Crystal record: Zn5Te3Se2 (C2)

This crystal was modelled from Zn5S3Se2 (C2; itself made from ZnS by substitution) by replacing S by Te.

Our DFT code relaxed the cell in PBEsol, with our DFT code's soft PAW datasets, plane waves to 420 eV, Gaussian smearing of 0.02 eV. That geometry also served for G0W0@PBEsol (VASP). A copy was also relaxed with the machine-learned potential PET-MAD-S 1.6.

Computing times, on virtual CPUs of a shared Intel Xeon server
Method | k-points | One run
PBEsol (our DFT code) | 6×6×5 | 4.1 min on 2 CPUs
HSE06 (VASP) | 3×3×3 | not given
DD-RSH-CAM (our DFT code) | 3×3×3 | 6.7 min on 2 CPUs
G0W0@PBEsol (VASP) | 3×3×3 | not given
evGW0@PBEsol (VASP) | 2×2×2 | not given
PET-MAD-S 1.6 | n/a | under 1 s on 1 CPU
One run is the wall time to compute the 10-atom cell from scratch, at fixed geometry with those k-points, plus any analysis of its bands, orbitals and charges, which differs between methods. One run of DD-RSH-CAM (our DFT code) leaves out the run for its permittivity.

The G0W0@PBEsol gap is rough, as its basis and k-mesh aren't fully converged. Spin-orbit coupling is left out of the properties listed below, though the crystal holds Te.

Monoclinic, C2 (No. 5), with a = 13.165 Å, b = 5.892 Å, c = 9.314 Å, β = 135.0°
Te 4c (0.0964, 0.751, 0.293), 2b (0, 0.250, 1/2)
Zn 2a (0, 0.030, 0), 4c (0.2948, 0.484, 0.386), 4c (0.3870, 0.001, 0.184)
Se 4c (0.1990, 1/4, 0.095)

Property | PBEsol | G0W0@PBEsol | PET-MAD-S 1.6
Band gap (eV) | 1.14 | 2.25 | n/a
Formation energy (eV/atom) | −0.496 | n/a | −0.694
Volume per atom (Å³) | 25.56 | n/a | 26.06
Bulk modulus (GPa) | n/a | n/a | 51

In PBEsol the gap is direct; the valence edge is mainly Te p and Se p; the conduction edge is mainly Zn s and Te s. The self-consistent evGW0@PBEsol in the program VASP gives a band gap of 2.35 eV. The force field Stillinger-Weber disagrees on the bulk modulus, giving 71 GPa.

A sample of this composition has been made, with a cell that fits F-43m (Suthagar et al., 2012).

At 0 K, PBEsol finds no imaginary vibration at the zone centre.